Trigonal Mg3ZrRh4 from first principles

Mg3ZrRh4 was modelled from Mg3TiRh4 (R-3m) by replacing Ti by Zr.

Method
The geometry is from r2SCAN (our DFT code, 500 eV cutoff) under symmetry constraints. Values from PBEsol (our DFT code) follow a separate relaxation.

Computing times, on virtual CPUs of a shared AMD EPYC server
Method | k-points | One run
r2SCAN (our DFT code) | 9×9×9 | 84 s on 1 CPU
PBEsol (our DFT code) | 9×9×9 | 55 s on 1 CPU
SCAN (VASP) | 9×9×9 | not given
HSE06 (our DFT code) | 7×7×7 | 76 s on 6 CPUs
One run is the wall time to compute the 8-atom cell from scratch, at fixed geometry with those k-points, plus any analysis of its bands, orbitals and charges, which differs between methods.

The resistivity is only the part that phonons cause in a perfect, ordered crystal, by the Boltzmann equation with harmonic phonons and no thermal expansion. In tests, half of 74 compounds measured 1.1 to 2 times r2SCAN's value, or 1.2 to 2.1 times PBEsol's, in part from their defects. A quarter measured more, carbides often several times as much, and a few about a third less than was computed. The mean over directions is the inverse of the mean conductivity, and is near a polycrystal's value.

Structure
data_Mg3ZrRh4
_symmetry_space_group_name_H-M 'R-3m'
_symmetry_Int_Tables_number 166
_cell_length_a 4.451
_cell_length_b 4.451
_cell_length_c 21.637
_cell_angle_alpha 90
_cell_angle_beta 90
_cell_angle_gamma 120
loop_
_atom_site_label
_atom_site_fract_x
_atom_site_fract_y
_atom_site_fract_z
Mg1 0 0 0
Mg2 0 0 0.2534
Zr1 0 0 0.5
Rh1 0 0 0.1251
Rh2 0 0 0.3762

Properties
Formation energy (eV/atom): r2SCAN gives −0.705, PBEsol gives −0.625
Volume per atom (Å³): r2SCAN gives 15.47, PBEsol gives 15.27
Resistivity from phonons at 300 K (mean over directions), in μΩ cm: r2SCAN gives 6.62, PBEsol gives 7.26
Bulk modulus (GPa): PBEsol gives 143

It has no band gap in r2SCAN. It has none in HSE06 either.

Stability
At 0 K, r2SCAN finds no imaginary vibration in a supercell of 512 atoms.